Relaxed structures: AlB5N4P2

Hydrostatic pressure was applied to AlB5N4P2. The atoms and the lattice relaxed at each pressure.

AlB5N4P2 (P3m1), unstable to distortion according to a learned potential, relaxed in rev-vdW-DF2 (VASP):
{"group": "P3m1", "cell": {"a": 2.872, "c": 19.431}, "sites": [["Al", "1b", "1/3", "2/3", 0.1671], ["B", "1a", 0, 0, 0.0096], ["B", "1a", 0, 0, 0.3235], ["B", "1a", 0, 0, 0.6611], ["B", "1b", "1/3", "2/3", 0.4961], ["B", "1b", "1/3", "2/3", 0.8141], ["N", "1b", "1/3", "2/3", 0.0102], ["N", "1b", "1/3", "2/3", 0.6613], ["N", "1c", "2/3", "1/3", 0.1695], ["N", "1c", "2/3", "1/3", 0.4982], ["P", "1b", "1/3", "2/3", 0.3493], ["P", "1c", "2/3", "1/3", 0.8401]]}

AlB5N4P2 (P3m1), at 0.5 GPa, relaxed in rev-vdW-DF2 (VASP) (doubtful: the cell's symmetry or starting geometry may have kept it from a lower structure):
{"group": "P3m1", "cell": {"a": 2.837, "c": 18.801}, "sites": [["Al", "1b", "1/3", "2/3", 0.1906], ["B", "1a", 0, 0, 0.0128], ["B", "1a", 0, 0, 0.3118], ["B", "1a", 0, 0, 0.6598], ["B", "1b", "1/3", "2/3", 0.4914], ["B", "1b", "1/3", "2/3", 0.8109], ["N", "1b", "1/3", "2/3", 0.0119], ["N", "1b", "1/3", "2/3", 0.66], ["N", "1c", "2/3", "1/3", 0.1683], ["N", "1c", "2/3", "1/3", 0.4941], ["P", "1b", "1/3", "2/3", 0.3459], ["P", "1c", "2/3", "1/3", 0.8426]]}

AlB5N4P2 (P3m1), at 1 GPa, relaxed in rev-vdW-DF2 (VASP):
{"group": "P3m1", "cell": {"a": 2.831, "c": 18.505}, "sites": [["Al", "1b", "1/3", "2/3", 0.1915], ["B", "1a", 0, 0, 0.0125], ["B", "1a", 0, 0, 0.3115], ["B", "1a", 0, 0, 0.6605], ["B", "1b", "1/3", "2/3", 0.4914], ["B", "1b", "1/3", "2/3", 0.8087], ["N", "1b", "1/3", "2/3", 0.0114], ["N", "1b", "1/3", "2/3", 0.6608], ["N", "1c", "2/3", "1/3", 0.1674], ["N", "1c", "2/3", "1/3", 0.4949], ["P", "1b", "1/3", "2/3", 0.347], ["P", "1c", "2/3", "1/3", 0.8424]]}

AlB5N4P2 (P3m1), at 1.5 GPa, relaxed in rev-vdW-DF2 (VASP):
{"group": "P3m1", "cell": {"a": 2.827, "c": 18.298}, "sites": [["Al", "1b", "1/3", "2/3", 0.192], ["B", "1a", 0, 0, 0.0122], ["B", "1a", 0, 0, 0.3115], ["B", "1a", 0, 0, 0.6607], ["B", "1b", "1/3", "2/3", 0.4917], ["B", "1b", "1/3", "2/3", 0.8073], ["N", "1b", "1/3", "2/3", 0.0111], ["N", "1b", "1/3", "2/3", 0.6611], ["N", "1c", "2/3", "1/3", 0.1668], ["N", "1c", "2/3", "1/3", 0.4956], ["P", "1b", "1/3", "2/3", 0.3478], ["P", "1c", "2/3", "1/3", 0.8421]]}
